Crystal record: Cs2SnCl2I2 (I4/mmm)

The starting structure is a calculated one from the Open Quantum Materials Database.

Method
Structure relaxed by HSE06 in the program VASP. Relaxed separately: r2SCAN (VASP) and the machine-learned potential SevenNet-l3i5.

Computing times, on virtual CPUs of a shared Intel Xeon server
Method | k-points | One run
HSE06 (VASP) | 2×2×2 | 3.9 min on 1 CPU
r2SCAN (VASP) | 5×5×5 | 3.6 min on 1 CPU
TM (VASP) | 5×5×5 | 9.2 min on 1 CPU
HSE12s (VASP) | 3×3×3 | 1.8 min on 12 CPUs
SevenNet-l3i5 | n/a | under 1 s on 1 CPU
One run is the wall time to compute the 7-atom cell from scratch, at fixed geometry with those k-points, plus any analysis of its bands, orbitals and charges, which differs between methods. Semilocal runs correct the energies, forces and stresses of HSE06 (VASP) for a coarse k-mesh, and a single run's time leaves them out.

Spin-orbit coupling is left out of the properties listed below, though the crystal holds I. The formation energy's elemental references include the I2 molecule. The HSE06 k-mesh is coarse, which can put its gap about 0.1 eV off.

Structure
The crystal is tetragonal (I4/mmm). Its primitive cell in extended XYZ format, in Å:
7
Lattice="0 -5.6409 0 -5.6409 0 0 2.8205 -2.8205 -9.6546" pbc="T T T"
Cl 0 -2.82 0
Cl -2.82 0 0
Sn 0 0 0
I -2.82 -2.82 -6.477
I 0 -5.641 -3.178
Cs -2.82 -2.82 -2.535
Cs 0 -5.641 -7.12

Properties
Band gap (eV): HSE06 gives 2.28, r2SCAN gives 1.77
Formation energy (eV/atom): HSE06 gives −1.492, r2SCAN gives −1.631, SevenNet-l3i5 gives −1.460
Volume per atom (Å³): HSE06 gives 43.89, r2SCAN gives 42.97, SevenNet-l3i5 gives 44.55
Bulk modulus (GPa): SevenNet-l3i5 gives 12

In HSE06 the gap is direct; the valence edge is mainly Sn s and Cl p; the conduction edge is mainly Sn p.

Experiment
The measured lattice constant a is 5.5905 Å (Li et al., 2018), while HSE06 gives 5.641 Å. The measured lattice constant c is 18.8982 Å (Li et al., 2018), while HSE06 gives 19.309 Å. The measured volume per atom is 42.19 Å³ (Li et al., 2018), while HSE06 gives 43.89 Å³. The measured optical gap is 2.62 eV (Li et al., 2018; an optical onset is not the band gap), while HSE06 gives 2.28 eV.

Stability
At 0 K, PBEsol in the program GPAW finds no imaginary vibration at the zone centre, though SevenNet-l3i5 finds a vibration that is very soft or unstable.